Relaxed structures: AlB4N3P2

In AlB4N3P2, every Al atom was replaced by Ga or In. Each began in the structure of AlB4N3P2, and the atoms and the lattice relaxed within its symmetry.

AlB4N3P2 (R3m), relaxed in PBEsol (VASP):
{"group": "R3m", "cell": {"a": 2.952, "c": 36.112}, "sites": [["Al", "3a", 0, 0, 0.6024], ["B", "3a", 0, 0, 0.002], ["B", "3a", 0, 0, 0.2072], ["B", "3a", 0, 0, 0.3915], ["B", "3a", 0, 0, 0.7989], ["N", "3a", 0, 0, 0.0445], ["N", "3a", 0, 0, 0.2506], ["N", "3a", 0, 0, 0.655], ["P", "3a", 0, 0, 0.4456], ["P", "3a", 0, 0, 0.8524]]}

GaB4N3P2 (R3m), unstable to distortion according to a learned potential, relaxed in r2SCAN (VASP):
{"group": "R3m", "cell": {"a": 2.98, "c": 36.412}, "sites": [["B", "3a", 0, 0, 0.2015], ["B", "3a", 0, 0, 0.6077], ["B", "3a", 0, 0, 0.7942], ["B", "3a", 0, 0, 0.9969], ["Ga", "3a", 0, 0, 0.3974], ["N", "3a", 0, 0, 0.3439], ["N", "3a", 0, 0, 0.7513], ["N", "3a", 0, 0, 0.9549], ["P", "3a", 0, 0, 0.1482], ["P", "3a", 0, 0, 0.5541]]}

GaB4N3P2 (R3m), unstable to distortion according to a learned potential, relaxed in PBEsol (VASP):
{"group": "R3m", "cell": {"a": 2.968, "c": 36.398}, "sites": [["B", "3a", 0, 0, 0.003], ["B", "3a", 0, 0, 0.2061], ["B", "3a", 0, 0, 0.392], ["B", "3a", 0, 0, 0.7986], ["Ga", "3a", 0, 0, 0.6028], ["N", "3a", 0, 0, 0.0451], ["N", "3a", 0, 0, 0.2487], ["N", "3a", 0, 0, 0.6563], ["P", "3a", 0, 0, 0.4456], ["P", "3a", 0, 0, 0.8518]]}

InB4N3P2 (R3m), unstable to distortion according to a learned potential, relaxed in PBEsol (VASP):
{"group": "R3m", "cell": {"a": 3.022, "c": 37.84}, "sites": [["B", "3a", 0, 0, 0.2028], ["B", "3a", 0, 0, 0.606], ["B", "3a", 0, 0, 0.7977], ["B", "3a", 0, 0, 0.9926], ["In", "3a", 0, 0, 0.3959], ["N", "3a", 0, 0, 0.3385], ["N", "3a", 0, 0, 0.758], ["N", "3a", 0, 0, 0.9524], ["P", "3a", 0, 0, 0.1515], ["P", "3a", 0, 0, 0.5545]]}
